Relaxed structures: RuNi3Al4

In RuNi3Al4, every Ru atom was replaced by Co or Rh. Each began in the structure of RuNi3Al4, and the atoms and the lattice relaxed within its symmetry.

RuNi3Al4 (P4/mmm), relaxed in PBEsol (our DFT code):
{"group": "P4/mmm", "cell": {"a": 5.722, "c": 2.96}, "sites": [["Al", "4j", 0.2468, 0.2468, 0], ["Ni", "1b", 0, 0, 0.5], ["Ni", "2e", 0, 0.5, 0.5], ["Ru", "1d", 0.5, 0.5, 0.5]]}

RuNi3Al4 (P4/mmm), relaxed in rVV10 (VASP):
{"group": "P4/mmm", "cell": {"a": 5.801, "c": 3.003}, "sites": [["Al", "4j", 0.2463, 0.2463, 0], ["Ni", "1b", 0, 0, 0.5], ["Ni", "2e", 0, 0.5, 0.5], ["Ru", "1d", 0.5, 0.5, 0.5]]}

RuNi3Al4 (P4/mmm), relaxed in mBEEF (VASP):
{"group": "P4/mmm", "cell": {"a": 5.709, "c": 2.943}, "sites": [["Al", "4j", 0.2468, 0.2468, 0], ["Ni", "1b", 0, 0, 0.5], ["Ni", "2e", 0, 0.5, 0.5], ["Ru", "1d", 0.5, 0.5, 0.5]]}

RuNi3Al4 (P4/mmm), relaxed in N12-SX (VASP):
{"group": "P4/mmm", "cell": {"a": 5.724, "c": 2.965}, "sites": [["Al", "4j", 0.2468, 0.2468, 0], ["Ni", "1b", 0, 0, 0.5], ["Ni", "2e", 0, 0.5, 0.5], ["Ru", "1d", 0.5, 0.5, 0.5]]}

RuNi3Al4 (P4/mmm), relaxed in HSE06 (our DFT code):
{"group": "P4/mmm", "cell": {"a": 5.707, "c": 2.977}, "sites": [["Al", "4j", 0.2475, 0.2475, 0], ["Ni", "1b", 0, 0, 0.5], ["Ni", "2e", 0, 0.5, 0.5], ["Ru", "1d", 0.5, 0.5, 0.5]]}

CoNi3Al4 (P4/mmm), spin-polarized, relaxed in r2SCAN (our DFT code):
{"group": "P4/mmm", "cell": {"a": 5.7, "c": 2.884}, "sites": [["Al", "4j", 0.2515, 0.2515, 0], ["Co", "1d", 0.5, 0.5, 0.5], ["Ni", "1b", 0, 0, 0.5], ["Ni", "2e", 0, 0.5, 0.5]]}

CoNi3Al4 (P4/mmm), spin-polarized, relaxed in PBEsol (our DFT code):
{"group": "P4/mmm", "cell": {"a": 5.706, "c": 2.859}, "sites": [["Al", "4j", 0.2516, 0.2516, 0], ["Co", "1d", 0.5, 0.5, 0.5], ["Ni", "1b", 0, 0, 0.5], ["Ni", "2e", 0, 0.5, 0.5]]}

CoNi3Al4 (P4/mmm), spin-polarized, relaxed in rVV10 (VASP):
{"group": "P4/mmm", "cell": {"a": 5.776, "c": 2.904}, "sites": [["Al", "4j", 0.2516, 0.2516, 0], ["Co", "1d", 0.5, 0.5, 0.5], ["Ni", "1b", 0, 0, 0.5], ["Ni", "2e", 0, 0.5, 0.5]]}

CoNi3Al4 (P4/mmm), spin-polarized, relaxed in HSE06 (our DFT code):
{"group": "P4/mmm", "cell": {"a": 5.736, "c": 2.879}, "sites": [["Al", "4j", 0.2507, 0.2507, 0], ["Co", "1d", 0.5, 0.5, 0.5], ["Ni", "1b", 0, 0, 0.5], ["Ni", "2e", 0, 0.5, 0.5]]}

RhNi3Al4 (P4/mmm), relaxed in r2SCAN (our DFT code):
{"group": "P4/mmm", "cell": {"a": 5.789, "c": 2.903}, "sites": [["Al", "4j", 0.2438, 0.2438, 0], ["Ni", "1b", 0, 0, 0.5], ["Ni", "2e", 0, 0.5, 0.5], ["Rh", "1d", 0.5, 0.5, 0.5]]}

RhNi3Al4 (P4/mmm), relaxed in PBEsol (our DFT code):
{"group": "P4/mmm", "cell": {"a": 5.788, "c": 2.898}, "sites": [["Al", "4j", 0.244, 0.244, 0], ["Ni", "1b", 0, 0, 0.5], ["Ni", "2e", 0, 0.5, 0.5], ["Rh", "1d", 0.5, 0.5, 0.5]]}

RhNi3Al4 (P4/mmm), relaxed in rVV10 (VASP):
{"group": "P4/mmm", "cell": {"a": 5.874, "c": 2.935}, "sites": [["Al", "4j", 0.2433, 0.2433, 0], ["Ni", "1b", 0, 0, 0.5], ["Ni", "2e", 0, 0.5, 0.5], ["Rh", "1d", 0.5, 0.5, 0.5]]}

RhNi3Al4 (P4/mmm), relaxed in mBEEF (VASP):
{"group": "P4/mmm", "cell": {"a": 5.768, "c": 2.885}, "sites": [["Al", "4j", 0.244, 0.244, 0], ["Ni", "1b", 0, 0, 0.5], ["Ni", "2e", 0, 0.5, 0.5], ["Rh", "1d", 0.5, 0.5, 0.5]]}

RhNi3Al4 (P4/mmm), relaxed in N12-SX (VASP):
{"group": "P4/mmm", "cell": {"a": 5.787, "c": 2.901}, "sites": [["Al", "4j", 0.2434, 0.2434, 0], ["Ni", "1b", 0, 0, 0.5], ["Ni", "2e", 0, 0.5, 0.5], ["Rh", "1d", 0.5, 0.5, 0.5]]}

RhNi3Al4 (P4/mmm), relaxed in HSE06 (our DFT code):
{"group": "P4/mmm", "cell": {"a": 5.808, "c": 2.879}, "sites": [["Al", "4j", 0.244, 0.244, 0], ["Ni", "1b", 0, 0, 0.5], ["Ni", "2e", 0, 0.5, 0.5], ["Rh", "1d", 0.5, 0.5, 0.5]]}
